Relaxed structures: Zn7SeTe6

In Zn7SeTe6, one Te atom in 18 (site 4 of 6) was replaced by S, As or Sb. All runs used one cell of 42 atoms, in which the atoms and the lattice relaxed.

Zn7SeTe6 (R3m), relaxed in HSE06:
{"group": "R3m", "cell": {"a": 4.304, "c": 73.721}, "sites": [["Se", "3a", 0, 0, 0.8216], ["Te", "3a", 0, 0, 0.109], ["Te", "3a", 0, 0, 0.2488], ["Te", "3a", 0, 0, 0.394], ["Te", "3a", 0, 0, 0.5338], ["Te", "3a", 0, 0, 0.6789], ["Te", "3a", 0, 0, 0.9639], ["Zn", "3a", 0, 0, 0.073], ["Zn", "3a", 0, 0, 0.2128], ["Zn", "3a", 0, 0, 0.3579], ["Zn", "3a", 0, 0, 0.4977], ["Zn", "3a", 0, 0, 0.6429], ["Zn", "3a", 0, 0, 0.788], ["Zn", "3a", 0, 0, 0.9278]]}

S substituting for Te (site 4 of 6) in Zn7SeTe6 (R3m), 1 in 18, relaxed in r2SCAN:
42
Lattice="6.3856 -3.6865 -0.0001 0.0002 7.3733 -0.0001 2.1282 1.2287 24.2969" pbc="T T T"
Te 2.129 1.213 0.939
Te 6.372 1.237 0.939
Te 4.271 4.923 0.939
Zn 6.407 -1.216 1.859
Zn 4.236 2.47 1.86
Zn 2.129 6.12 1.86
Te 6.421 -1.209 4.499
Te 4.222 2.478 4.5
Te 2.129 6.104 4.5
Zn 4.257 0 5.344
Zn 6.386 3.687 5.344
Zn 2.128 3.687 5.577
Te 4.257 0 7.962
S 2.129 3.687 7.961
Te 6.386 3.687 7.962
Zn 6.553 1.132 8.745
Zn 2.128 1.422 8.745
Zn 4.09 4.819 8.745
Se 6.412 1.214 11.208
Se 2.129 1.259 11.208
Se 4.231 4.9 11.209
Zn 6.383 -1.23 11.912
Zn 4.259 2.456 11.912
Zn 2.128 6.147 11.912
Te 6.379 -1.233 14.559
Te 4.264 2.453 14.559
Te 2.128 6.153 14.559
Zn 4.257 -0.001 15.484
Zn 2.129 3.687 15.46
Zn 6.385 3.687 15.484
Te 4.257 -0.002 18.12
Te 2.13 3.687 18.105
Te 6.384 3.688 18.12
Zn 2.128 1.232 19.032
Zn 6.389 1.227 19.032
Zn 4.254 4.914 19.042
Te 2.128 1.23 21.671
Te 6.386 1.228 21.671
Te 4.256 4.915 21.683
Zn 6.388 -1.227 22.596
Zn 4.257 2.453 22.596
Zn 2.125 6.147 22.596

S substituting for Te (site 4 of 6) in Zn7SeTe6 (R3m), 1 in 18, relaxed in PBEsol:
42
Lattice="6.3377 -3.6587 -0.0001 0.0004 7.318 -0.0001 2.1123 1.2195 24.1161" pbc="T T T"
Te 2.113 1.202 0.932
Te 6.323 1.229 0.931
Te 4.24 4.887 0.932
Zn 6.36 -1.207 1.846
Zn 4.203 2.452 1.847
Zn 2.113 6.073 1.847
Te 6.374 -1.198 4.465
Te 4.189 2.461 4.466
Te 2.113 6.056 4.466
Zn 4.225 0 5.303
Zn 6.338 3.659 5.303
Zn 2.113 3.659 5.54
Te 4.225 0 7.904
S 2.113 3.659 7.902
Te 6.338 3.659 7.904
Zn 6.505 1.123 8.677
Zn 2.113 1.413 8.677
Zn 4.058 4.782 8.678
Se 2.113 1.248 11.127
Se 6.363 1.206 11.127
Se 4.2 4.864 11.128
Zn 6.333 -1.222 11.82
Zn 4.229 2.437 11.82
Zn 2.113 6.103 11.82
Te 6.331 -1.223 14.45
Te 4.233 2.434 14.45
Te 2.112 6.108 14.45
Zn 2.113 3.659 15.345
Zn 4.225 -0.001 15.37
Zn 6.337 3.66 15.37
Te 4.225 -0.002 17.986
Te 2.114 3.66 17.968
Te 6.336 3.66 17.986
Zn 2.112 1.223 18.891
Zn 6.341 1.218 18.891
Zn 4.222 4.877 18.902
Te 2.112 1.221 21.509
Te 6.339 1.219 21.509
Te 4.224 4.878 21.522
Zn 6.341 -1.218 22.429
Zn 4.226 2.434 22.429
Zn 2.109 6.101 22.429

S substituting for Te (site 4 of 6) in Zn7SeTe6 (R3m), 1 in 18, relaxed in HSE06:
42
Lattice="6.4195 -3.7062 0 0 7.4125 0 2.1401 1.2356 24.4306" pbc="T T T"
Te 2.14 1.22 0.944
Te 6.406 1.243 0.944
Te 4.293 4.949 0.944
Zn 6.44 -1.223 1.868
Zn 4.259 2.483 1.868
Zn 2.14 6.153 1.868
Te 6.454 -1.215 4.523
Te 4.245 2.491 4.523
Te 2.14 6.137 4.523
Zn 4.28 0 5.372
Zn 6.42 3.706 5.372
Zn 2.14 3.706 5.602
Te 4.28 0 8.004
S 2.14 3.706 8.003
Te 6.42 3.706 8.004
Zn 6.586 1.14 8.794
Zn 2.14 1.427 8.794
Zn 4.114 4.846 8.794
Se 6.445 1.221 11.271
Se 2.14 1.265 11.271
Se 4.254 4.927 11.271
Zn 6.419 -1.236 11.979
Zn 4.28 2.471 11.979
Zn 2.14 6.178 11.979
Te 6.413 -1.239 14.641
Te 4.287 2.467 14.641
Te 2.14 6.185 14.641
Zn 2.141 3.707 15.548
Zn 4.28 -0.001 15.569
Zn 6.419 3.707 15.569
Te 4.28 -0.001 18.221
Te 2.141 3.707 18.207
Te 6.419 3.707 18.221
Zn 2.14 1.239 19.138
Zn 6.422 1.234 19.138
Zn 4.277 4.94 19.146
Te 2.14 1.236 21.792
Te 6.421 1.235 21.792
Te 4.279 4.941 21.802
Zn 6.422 -1.234 22.72
Zn 4.28 2.467 22.72
Zn 2.137 6.18 22.72

As substituting for Te (site 4 of 6) in Zn7SeTe6 (R3m), 1 in 18, relaxed in r2SCAN:
42
Lattice="6.393 -3.6937 -0.0074 -0.0024 7.3834 -0.0074 2.0882 1.2056 24.3302" pbc="T T T"
Te 2.132 1.227 0.916
Te 6.39 1.232 0.909
Te 4.266 4.925 0.91
Zn 6.404 -1.226 1.841
Zn 4.26 2.466 1.839
Zn 2.134 6.149 1.839
Te 6.412 -1.221 4.465
Te 4.233 2.471 4.462
Te 2.124 6.122 4.462
Zn 4.26 -0.001 5.36
Zn 6.39 3.689 5.353
Zn 2.134 3.694 5.557
Te 4.242 -0.013 7.977
As 2.107 3.678 7.954
Te 6.371 3.679 7.97
Zn 6.544 1.128 8.76
Zn 2.12 1.412 8.768
Zn 4.088 4.822 8.754
Se 4.221 4.899 11.249
Se 2.098 1.215 11.258
Se 6.362 1.208 11.251
Zn 6.366 -1.248 11.922
Zn 4.225 2.444 11.925
Zn 2.097 6.129 11.925
Te 6.359 -1.252 14.591
Te 4.231 2.441 14.592
Te 2.097 6.136 14.592
Zn 4.233 -0.018 15.497
Zn 2.101 3.675 15.49
Zn 6.362 3.674 15.489
Te 4.228 -0.021 18.145
Te 2.096 3.672 18.141
Te 6.357 3.671 18.138
Zn 6.361 1.21 19.048
Zn 2.099 1.213 19.055
Zn 4.228 4.903 19.051
Te 2.093 1.209 21.698
Te 6.355 1.207 21.69
Te 4.223 4.9 21.694
Zn 6.36 -1.251 22.612
Zn 4.226 2.439 22.612
Zn 2.093 6.133 22.612

As substituting for Te (site 4 of 6) in Zn7SeTe6 (R3m), 1 in 18, relaxed in PBEsol:
42
Lattice="6.3445 -3.6636 -0.0055 -0.0005 7.3263 -0.0055 2.083 1.2026 24.1522" pbc="T T T"
Te 2.114 1.217 0.91
Te 6.341 1.222 0.905
Te 4.233 4.886 0.906
Zn 6.352 -1.217 1.831
Zn 4.226 2.446 1.829
Zn 2.116 6.1 1.829
Te 6.365 -1.209 4.435
Te 4.2 2.453 4.432
Te 2.11 6.074 4.432
Zn 4.227 -0.001 5.323
Zn 6.342 3.661 5.317
Zn 2.115 3.663 5.511
Te 4.216 -0.008 7.923
As 2.1 3.655 7.898
Te 6.331 3.655 7.917
Zn 6.491 1.126 8.695
Zn 2.106 1.395 8.701
Zn 4.066 4.79 8.692
Se 2.093 1.211 11.178
Se 6.324 1.207 11.173
Se 4.204 4.869 11.172
Zn 6.327 -1.231 11.836
Zn 4.204 2.432 11.838
Zn 2.093 6.088 11.838
Te 6.321 -1.235 14.485
Te 4.21 2.428 14.486
Te 2.093 6.095 14.486
Zn 4.21 -0.012 15.385
Zn 2.095 3.652 15.38
Zn 6.324 3.652 15.38
Te 4.205 -0.015 18.012
Te 2.09 3.649 18.008
Te 6.319 3.649 18.006
Zn 2.091 1.208 18.918
Zn 6.322 1.207 18.912
Zn 4.206 4.87 18.914
Te 2.086 1.205 21.538
Te 6.316 1.204 21.533
Te 4.201 4.868 21.537
Zn 6.319 -1.236 22.45
Zn 4.202 2.425 22.449
Zn 2.086 6.09 22.449

As substituting for Te (site 4 of 6) in Zn7SeTe6 (R3m), 1 in 18, relaxed in HSE06:
42
Lattice="6.4195 -3.7064 -0.0006 -0.0001 7.4126 -0.0006 2.1364 1.2335 24.5506" pbc="T T T"
Te 2.142 1.233 0.917
Te 6.419 1.239 0.916
Te 4.286 4.946 0.917
Zn 6.429 -1.23 1.849
Zn 4.277 2.476 1.849
Zn 2.143 6.173 1.849
Te 6.443 -1.222 4.494
Te 4.257 2.484 4.493
Te 2.14 6.151 4.493
Zn 4.279 0 5.402
Zn 6.419 3.706 5.401
Zn 2.14 3.706 5.594
Te 4.279 -0.001 8.038
As 2.138 3.705 8.007
Te 6.418 3.706 8.038
Zn 6.583 1.142 8.883
Zn 2.14 1.424 8.884
Zn 4.116 4.848 8.884
Se 2.136 1.237 11.371
Se 6.419 1.231 11.371
Se 4.271 4.937 11.371
Zn 6.421 -1.235 12.063
Zn 4.269 2.471 12.063
Zn 2.135 6.168 12.063
Te 6.413 -1.239 14.737
Te 4.277 2.467 14.738
Te 2.135 6.177 14.738
Zn 2.135 3.704 15.647
Zn 4.275 -0.003 15.653
Zn 6.415 3.704 15.653
Te 4.276 -0.003 18.313
Te 2.137 3.704 18.31
Te 6.415 3.704 18.313
Zn 2.136 1.234 19.232
Zn 6.417 1.233 19.231
Zn 4.276 4.939 19.234
Te 2.138 1.235 21.889
Te 6.418 1.234 21.888
Te 4.278 4.941 21.892
Zn 6.419 -1.236 22.815
Zn 4.278 2.469 22.815
Zn 2.137 6.177 22.815

Sb substituting for Te (site 4 of 6) in Zn7SeTe6 (R3m), 1 in 18, spin-polarized, relaxed in r2SCAN:
42
Lattice="6.4128 -3.7028 -0.0019 -0.0003 7.405 -0.0019 2.1268 1.2279 24.4722" pbc="T T T"
Te 2.141 1.241 0.889
Te 6.421 1.233 0.887
Te 4.274 4.936 0.888
Zn 6.411 -1.235 1.802
Zn 4.285 2.467 1.802
Zn 2.141 6.18 1.802
Te 6.416 -1.233 4.436
Te 4.275 2.469 4.434
Te 2.138 6.171 4.434
Zn 4.276 0 5.357
Zn 2.142 3.705 5.402
Zn 6.414 3.703 5.355
Te 4.272 -0.004 8.006
Sb 2.132 3.699 7.973
Te 6.407 3.701 8.004
Zn 6.464 1.204 8.913
Zn 2.138 1.293 8.915
Zn 4.226 4.908 8.912
Se 2.126 1.216 11.385
Se 6.392 1.233 11.383
Se 4.271 4.934 11.382
Zn 6.409 -1.237 12.062
Zn 4.256 2.465 12.063
Zn 2.125 6.156 12.063
Te 6.403 -1.24 14.719
Te 4.262 2.463 14.72
Te 2.126 6.162 14.72
Zn 4.264 -0.006 15.619
Zn 2.126 3.696 15.624
Zn 6.402 3.696 15.617
Te 4.266 -0.005 18.264
Te 2.127 3.697 18.268
Te 6.403 3.697 18.262
Zn 2.128 1.228 19.173
Zn 6.403 1.229 19.171
Zn 4.267 4.932 19.168
Te 2.129 1.229 21.815
Te 6.404 1.229 21.813
Te 4.267 4.932 21.81
Zn 6.404 -1.239 22.723
Zn 4.267 2.465 22.723
Zn 2.131 6.166 22.723

Sb substituting for Te (site 4 of 6) in Zn7SeTe6 (R3m), 1 in 18, spin-polarized, relaxed in PBEsol:
42
Lattice="6.3668 -3.6772 -0.0041 -0.0012 7.3524 -0.0041 2.0986 1.2116 24.2561" pbc="T T T"
Te 2.122 1.231 0.883
Te 6.371 1.222 0.879
Te 4.241 4.899 0.881
Zn 6.363 -1.228 1.791
Zn 4.252 2.447 1.787
Zn 2.123 6.135 1.787
Te 6.369 -1.225 4.402
Te 4.24 2.449 4.397
Te 2.119 6.124 4.397
Zn 4.243 -0.001 5.314
Zn 6.364 3.674 5.31
Zn 2.127 3.679 5.352
Te 4.235 -0.008 7.936
Sb 2.109 3.669 7.91
Te 6.355 3.671 7.932
Zn 6.41 1.196 8.819
Zn 2.119 1.277 8.823
Zn 4.195 4.873 8.817
Se 2.103 1.202 11.283
Se 6.337 1.22 11.279
Se 4.232 4.894 11.277
Zn 6.355 -1.233 11.942
Zn 4.218 2.442 11.945
Zn 2.102 6.109 11.945
Te 6.35 -1.236 14.585
Te 4.225 2.442 14.588
Te 2.104 6.114 14.588
Zn 4.228 -0.01 15.477
Zn 2.105 3.666 15.483
Zn 6.35 3.666 15.473
Te 4.226 -0.011 18.102
Te 2.103 3.665 18.107
Te 6.348 3.665 18.098
Zn 2.105 1.214 19.003
Zn 6.348 1.215 18.999
Zn 4.227 4.892 18.996
Te 2.101 1.213 21.624
Te 6.345 1.213 21.62
Te 4.223 4.889 21.617
Zn 6.347 -1.238 22.524
Zn 4.224 2.44 22.522
Zn 2.102 6.114 22.522
